Ba4Zr4O11 (Amm2)

This crystal was derived from Sr4Ti4O11 (P1) by replacing Ti by Zr, then replacing Sr by Ba.

The geometry is from r2SCAN (VASP, 520 eV cutoff) under symmetry constraints. Single-point runs followed with the hybrid HSE12 (VASP) and revTPSS (VASP). Values from PBEsol (VASP) follow a separate relaxation.

Computing times, on virtual CPUs of a shared AMD EPYC server
Method | k-points | One run
r2SCAN (VASP) | 5×5×4 | not given
r2SCAN (GPAW) | 5×5×4 | 32 min on 8 CPUs
PBEsol (VASP) | 5×5×4 | not given
revTPSS (VASP) | 5×5×4 | not given
HSE06 (VASP) | 2×2×2 | not given
HSE12 (VASP) | 3×3×2 | not given
One run is the wall time to compute the 19-atom cell from scratch, at fixed geometry with those k-points, plus any analysis of its bands, orbitals and charges, which differs between methods. Semilocal runs correct the energies, forces and stresses of HSE06 (VASP) for a coarse k-mesh, and a single run's time leaves them out.

An atom moved by 0.8 Å as the cell relaxed, so its bonds may not be those that it was built with. HSE12 is a refit of the screened hybrid HSE06, with more exact exchange. The density of states is a broadened average over interpolated bands, and can be 20% or more from the value at the Fermi level itself.

{"space_group": "Amm2 (No. 38)", "abc_angstrom": [8.41, 8.41, 8.416], "angles": [90, 90, 90], "sites": [["O", "8f", 0.2488, 0.2454, 0.251], ["O", "4d", 0, 0.2546, 0.0026], ["O", "4e", 0.5, 0.2475, 0.0008], ["O", "2b", 0.5, 0, 0.2538], ["O", "2a", 0, 0, 0.7622], ["O", "2b", 0.5, 0, 0.7486], ["Zr", "4e", 0.5, 0.2497, 0.2505], ["Zr", "4d", 0, 0.2512, 0.2498], ["Ba", "4c", 0.2518, 0, 0.0005], ["Ba", "4c", 0.2515, 0, 0.4995]]}

The hybrid HSE06 in the program VASP and the machine-learned potential MACE-MPA-0 relax the crystal into a higher symmetry, or very nearly so.

Band gap (eV): r2SCAN gives 0.23, HSE12 gives 1.06, PBEsol gives 0.00, revTPSS gives 0.00
Formation energy (eV/atom): r2SCAN gives −3.471, PBEsol gives −3.253
Volume per atom (Å³): r2SCAN gives 15.67, PBEsol gives 15.37
Density of states within 0.4 eV of E_F (states/eV per atom): PBEsol gives 0.16, revTPSS gives 0.14